Relaxed structures: MoN

The amount of La in MoN was varied, by putting it in place of one Mo atom in cells of 36, 16 and 8 atoms. In each cell the atoms and the lattice relaxed.

MoN (P-6m2), relaxed in r2SCAN+rVV10+SOC:
{"group": "P-6m2", "cell": {"a": 2.855, "c": 2.839}, "sites": [["Mo", "1e", "2/3", "1/3", 0], ["N", "1b", 0, 0, 0.5]]}

La substituting for Mo in MoN (P-6m2), 5.56% La, relaxed in r2SCAN:
{"group": "R3m", "cell": {"a": 8.67, "c": 17.482}, "sites": [["La", "3a", 0, 0, 0.6636], ["Mo", "3a", 0, 0, 0.1687], ["Mo", "3a", 0, 0, 0.328], ["Mo", "3a", 0, 0, 0.4927], ["Mo", "3a", 0, 0, 0.8329], ["Mo", "3a", 0, 0, 0.995], ["Mo", "18c", 0.0019, 0.335, 0.8342], ["Mo", "18c", 0.0029, 0.3542, 0.6698], ["N", "9b", 0.098, 0.549, 0.4252], ["N", "9b", 0.1027, 0.5514, 0.2361], ["N", "9b", 0.1075, 0.5538, 0.9164], ["N", "9b", 0.1094, 0.2188, 0.0935], ["N", "9b", 0.1098, 0.2196, 0.9141], ["N", "9b", 0.11, 0.2199, 0.4131]]}

La substituting for Mo in MoN (P-6m2), 5.56% La, relaxed in PBEsol:
{"group": "R3m", "cell": {"a": 8.639, "c": 17.196}, "sites": [["La", "3a", 0, 0, 0.9985], ["Mo", "3a", 0, 0, 0.1689], ["Mo", "3a", 0, 0, 0.3332], ["Mo", "3a", 0, 0, 0.5011], ["Mo", "3a", 0, 0, 0.6636], ["Mo", "3a", 0, 0, 0.8276], ["Mo", "18c", 0.0006, 0.3465, 0.0012], ["Mo", "18c", 0.0023, 0.3351, 0.1671], ["N", "9b", 0.0968, 0.5484, 0.758], ["N", "9b", 0.0991, 0.5495, 0.5724], ["N", "9b", 0.1095, 0.219, 0.422], ["N", "9b", 0.1102, 0.2204, 0.7466], ["N", "9b", 0.1103, 0.2205, 0.2497], ["N", "9b", 0.1105, 0.5553, 0.2503]]}

La substituting for Mo in MoN (P-6m2), 5.56% La, relaxed in r2SCAN+rVV10+SOC:
{"group": "R3m", "cell": {"a": 8.653, "c": 17.415}, "sites": [["La", "3a", 0, 0, 0.6639], ["Mo", "3a", 0, 0, 0.1687], ["Mo", "3a", 0, 0, 0.3284], ["Mo", "3a", 0, 0, 0.4931], ["Mo", "3a", 0, 0, 0.8332], ["Mo", "3a", 0, 0, 0.9959], ["Mo", "18c", 0.0019, 0.335, 0.8341], ["Mo", "18c", 0.0029, 0.3528, 0.6694], ["N", "9b", 0.0977, 0.5488, 0.4248], ["N", "9b", 0.1014, 0.5507, 0.237], ["N", "9b", 0.1077, 0.5538, 0.9165], ["N", "9b", 0.1092, 0.2184, 0.0926], ["N", "9b", 0.1099, 0.2198, 0.9145], ["N", "9b", 0.1101, 0.2202, 0.4132]]}

La substituting for Mo in MoN (P-6m2), 12.5% La, relaxed in r2SCAN:
{"group": "P-6m2", "cell": {"a": 5.892, "c": 5.825}, "sites": [["La", "1c", "1/3", "2/3", 0], ["Mo", "1d", "1/3", "2/3", 0.5], ["Mo", "3j", 0.3229, 0.1614, 0], ["Mo", "3k", 0.3368, 0.1684, 0.5], ["N", "2g", 0, 0, 0.2399], ["N", "6n", 0.51, 0.02, 0.2778]]}

La substituting for Mo in MoN (P-6m2), 12.5% La, relaxed in PBEsol:
{"group": "P-6m2", "cell": {"a": 5.852, "c": 5.775}, "sites": [["La", "1f", "2/3", "1/3", 0.5], ["Mo", "1e", "2/3", "1/3", 0], ["Mo", "3j", 0.1655, 0.331, 0], ["Mo", "3k", 0.1705, 0.341, 0.5], ["N", "2h", "1/3", "2/3", 0.26], ["N", "6n", 0.3131, 0.1565, 0.2239]]}

La substituting for Mo in MoN (P-6m2), 12.5% La, relaxed in r2SCAN+rVV10+SOC:
{"group": "P-6m2", "cell": {"a": 5.878, "c": 5.814}, "sites": [["La", "1e", "2/3", "1/3", 0], ["Mo", "1f", "2/3", "1/3", 0.5], ["Mo", "3j", 0.1715, 0.343, 0], ["Mo", "3k", 0.1652, 0.3305, 0.5], ["N", "2h", "1/3", "2/3", 0.2408], ["N", "6n", 0.3132, 0.1566, 0.2772]]}

La substituting for Mo in MoN (P-6m2), 12.5% La, relaxed in HSE06:
{"group": "P-6m2", "cell": {"a": 5.85, "c": 5.781}, "sites": [["La", "1c", "1/3", "2/3", 0], ["Mo", "1d", "1/3", "2/3", 0.5], ["Mo", "3j", 0.322, 0.161, 0], ["Mo", "3k", 0.3364, 0.1682, 0.5], ["N", "2g", 0, 0, 0.2415], ["N", "6n", 0.5103, 0.0206, 0.2779]]}

La substituting for Mo in MoN (P-6m2), 25% La, relaxed in r2SCAN:
8
Lattice="-3.1214 0 2.9882 3.1214 0 2.9882 0 5.1704 -2.9882" pbc="T T T"
Mo -1.424 2.628 0
Mo 1.424 2.628 0
N 0 1.805 1.231
N -1.561 4.139 1.494
N 1.561 4.139 1.494
La 0 0.11 2.988
Mo 0 5.153 2.988
N 0 1.805 4.745

La substituting for Mo in MoN (P-6m2), 25% La, relaxed in PBEsol:
8
Lattice="-3.078 0 2.9564 3.078 0 2.9564 0 5.1475 -2.9564" pbc="T T T"
Mo -1.427 2.614 0
Mo 1.427 2.614 0
N 0 1.799 1.229
N -1.539 4.124 1.478
N 1.539 4.124 1.478
La 0 0.105 2.956
Mo 0 5.125 2.956
N 0 1.799 4.684

La substituting for Mo in MoN (P-6m2), 25% La, relaxed in r2SCAN+rVV10+SOC:
8
Lattice="-3.1032 0 2.9798 3.1032 0 2.9798 0 5.1656 -2.9798" pbc="T T T"
Mo -1.425 2.625 0
Mo 1.425 2.625 0
N 0 1.805 1.235
N -1.552 4.136 1.49
N 1.552 4.136 1.49
La 0 0.107 2.98
Mo 0 5.145 2.98
N 0 1.805 4.725

La substituting for Mo in MoN (P-6m2), 25% La, relaxed in HSE06:
8
Lattice="-3.0994 0 2.9629 3.0994 0 2.9629 0 5.145 -2.9629" pbc="T T T"
Mo -1.413 2.615 0
Mo 1.413 2.615 0
N 0 1.8 1.22
N -1.55 4.12 1.481
N 1.55 4.12 1.481
La 0 0.103 2.963
Mo 0 5.122 2.963
N 0 1.8 4.706
